Relaxed structures: In2GaAlO6

Biaxial strain was applied to In2GaAlO6 in the (11-20) plane. Positive strain is tensile. The atoms and the rest of the lattice relaxed, so that the only stress is the imposed one.

In2GaAlO6 (P-6m2), -2% biaxial strain in the (11-20) plane, relaxed in PBEsol (VASP):
{"group": "Amm2", "cell": {"a": 11.745, "b": 3.365, "c": 5.59}, "sites": [["Al", "2a", 0, 0, 0.329], ["Ga", "2b", 0.5, 0, 0.671], ["In", "4c", 0.2461, 0, 0.9998], ["O", "2a", 0, 0, 0.9915], ["O", "2b", 0.5, 0, 0.0098], ["O", "4c", 0.1571, 0, 0.3364], ["O", "4c", 0.3349, 0, 0.6632]]}

In2GaAlO6 (P-6m2), -2% biaxial strain in the (11-20) plane, relaxed in LDA (CP2K):
{"group": "Amm2", "cell": {"a": 11.644, "b": 3.349, "c": 5.563}, "sites": [["Al", "2a", 0, 0, 0.3291], ["Ga", "2b", 0.5, 0, 0.6707], ["In", "4c", 0.2455, 0, 0.9998], ["O", "2a", 0, 0, 0.9919], ["O", "2b", 0.5, 0, 0.0097], ["O", "4c", 0.1567, 0, 0.3366], ["O", "4c", 0.3343, 0, 0.663]]}

In2GaAlO6 (P-6m2), -1% biaxial strain in the (11-20) plane, relaxed in PBEsol (VASP):
{"group": "Amm2", "cell": {"a": 11.865, "b": 3.328, "c": 5.647}, "sites": [["Al", "2a", 0, 0, 0.3313], ["Ga", "2b", 0.5, 0, 0.6687], ["In", "4c", 0.246, 0, 0.9999], ["O", "2a", 0, 0, 0.996], ["O", "2b", 0.5, 0, 0.0046], ["O", "4c", 0.1568, 0, 0.3348], ["O", "4c", 0.3351, 0, 0.665]]}

In2GaAlO6 (P-6m2), -1% biaxial strain in the (11-20) plane, relaxed in LDA (CP2K):
{"group": "Amm2", "cell": {"a": 11.763, "b": 3.312, "c": 5.619}, "sites": [["Al", "2a", 0, 0, 0.3314], ["Ga", "2b", 0.5, 0, 0.6685], ["In", "4c", 0.2455, 0, 0.9999], ["O", "2a", 0, 0, 0.9962], ["O", "2b", 0.5, 0, 0.0045], ["O", "4c", 0.1564, 0, 0.3348], ["O", "4c", 0.3347, 0, 0.665]]}

In2GaAlO6 (P-6m2), +1% biaxial strain in the (11-20) plane, relaxed in PBEsol (VASP):
{"group": "Amm2", "cell": {"a": 12.105, "b": 3.262, "c": 5.761}, "sites": [["Al", "2a", 0, 0, 0.6647], ["Ga", "2b", 0.5, 0, 0.3352], ["In", "4c", 0.2459, 0, 0.9999], ["O", "2a", 0, 0, 0.9963], ["O", "2b", 0.5, 0, 0.0042], ["O", "4c", 0.1561, 0, 0.6679], ["O", "4c", 0.3356, 0, 0.332]]}

In2GaAlO6 (P-6m2), +1% biaxial strain in the (11-20) plane, relaxed in LDA (CP2K):
{"group": "Amm2", "cell": {"a": 12.0, "b": 3.245, "c": 5.733}, "sites": [["Al", "2a", 0, 0, 0.6649], ["Ga", "2b", 0.5, 0, 0.335], ["In", "4c", 0.2455, 0, 0.9999], ["O", "2a", 0, 0, 0.9966], ["O", "2b", 0.5, 0, 0.0041], ["O", "4c", 0.1557, 0, 0.6679], ["O", "4c", 0.3352, 0, 0.3319]]}

In2GaAlO6 (P-6m2), +2% biaxial strain in the (11-20) plane, relaxed in PBEsol (VASP):
{"group": "Amm2", "cell": {"a": 12.224, "b": 3.232, "c": 5.818}, "sites": [["Al", "2a", 0, 0, 0.6629], ["Ga", "2b", 0.5, 0, 0.3367], ["In", "4c", 0.2458, 0, 0.9999], ["O", "2a", 0, 0, 0.9931], ["O", "2b", 0.5, 0, 0.0079], ["O", "4c", 0.1558, 0, 0.6689], ["O", "4c", 0.3357, 0, 0.3309]]}

In2GaAlO6 (P-6m2), +2% biaxial strain in the (11-20) plane, relaxed in LDA (CP2K):
{"group": "Amm2", "cell": {"a": 12.119, "b": 3.216, "c": 5.79}, "sites": [["Al", "2a", 0, 0, 0.663], ["Ga", "2b", 0.5, 0, 0.3366], ["In", "4c", 0.2455, 0, 0.9999], ["O", "2a", 0, 0, 0.9933], ["O", "2b", 0.5, 0, 0.008], ["O", "4c", 0.1555, 0, 0.669], ["O", "4c", 0.3355, 0, 0.3307]]}

In2GaAlO6 (P-6m2), +2% biaxial strain in the (11-20) plane, other dimensions held, relaxed in PBEsol (VASP):
{"group": "Amm2", "cell": {"a": 12.224, "b": 3.293, "c": 5.818}, "sites": [["Al", "2a", 0, 0, 0.6644], ["Ga", "2b", 0.5, 0, 0.3354], ["In", "4c", 0.2458, 0, 0.9999], ["O", "2a", 0, 0, 0.9963], ["O", "2b", 0.5, 0, 0.0043], ["O", "4c", 0.1562, 0, 0.6676], ["O", "4c", 0.3352, 0, 0.3323]]}

In2GaAlO6 (P-6m2), +2% biaxial strain in the (11-20) plane, other dimensions held, relaxed in LDA (CP2K):
{"group": "Amm2", "cell": {"a": 12.119, "b": 3.277, "c": 5.79}, "sites": [["Al", "2a", 0, 0, 0.6646], ["Ga", "2b", 0.5, 0, 0.3351], ["In", "4c", 0.2455, 0, 0.9999], ["O", "2a", 0, 0, 0.9966], ["O", "2b", 0.5, 0, 0.0041], ["O", "4c", 0.1559, 0, 0.6678], ["O", "4c", 0.335, 0, 0.3321]]}
